Relaxed structures: FeCr2S4

In FeCr2S4, one Cr atom in 8 was replaced by Ti or Co. All runs used one cell of 28 atoms, in which the atoms and the lattice relaxed.

FeCr2S4 (I41/amd), spin-polarized, relaxed in PBEsol:
{"group": "I4_1/amd", "origin": 2, "cell": {"a": 6.859, "c": 9.691}, "sites": [["Cr", "8c", 0, 0, 0], ["Fe", "4b", 0, 0.25, 0.375], ["S", "16h", 0, 0.0141, 0.7569]]}

Ti substituting for Cr in FeCr2S4 (I41/amd), 1 in 8, spin-polarized, relaxed in PBEsol:
{"group": "P2/m", "cell": {"a": 6.834, "b": 6.886, "c": 9.69, "beta": 90.71}, "sites": [["Cr", "1b", 0, 0.5, 0], ["Cr", "1c", 0, 0, 0.5], ["Cr", "1e", 0.5, 0.5, 0], ["Cr", "4o", 0.2556, 0.2485, 0.2528], ["Fe", "2m", 0.2441, 0, 0.8791], ["Fe", "2n", 0.2431, 0.5, 0.629], ["S", "2m", 0.0184, 0, 0.2573], ["S", "2m", 0.4926, 0, 0.2499], ["S", "2n", 0.02, 0.5, 0.2427], ["S", "2n", 0.4886, 0.5, 0.2428], ["S", "4o", 0.2439, 0.2431, 0.4955], ["S", "4o", 0.2497, 0.264, 0.0087], ["Ti", "1g", 0.5, 0, 0.5]]}

Co substituting for Cr in FeCr2S4 (I41/amd), 1 in 8, spin-polarized, relaxed in PBEsol:
{"group": "P2/m", "cell": {"a": 6.813, "b": 6.826, "c": 9.636, "beta": 90.18}, "sites": [["Co", "1g", 0.5, 0, 0.5], ["Cr", "1b", 0, 0.5, 0], ["Cr", "1c", 0, 0, 0.5], ["Cr", "1e", 0.5, 0.5, 0], ["Cr", "4o", 0.252, 0.2487, 0.252], ["Fe", "2m", 0.2535, 0, 0.8734], ["Fe", "2n", 0.2487, 0.5, 0.6208], ["S", "2m", 0.0129, 0, 0.2568], ["S", "2m", 0.4882, 0, 0.2641], ["S", "2n", 0.0144, 0.5, 0.2444], ["S", "2n", 0.4878, 0.5, 0.2445], ["S", "4o", 0.2505, 0.2631, 0.0072], ["S", "4o", 0.2573, 0.23, 0.4943]]}
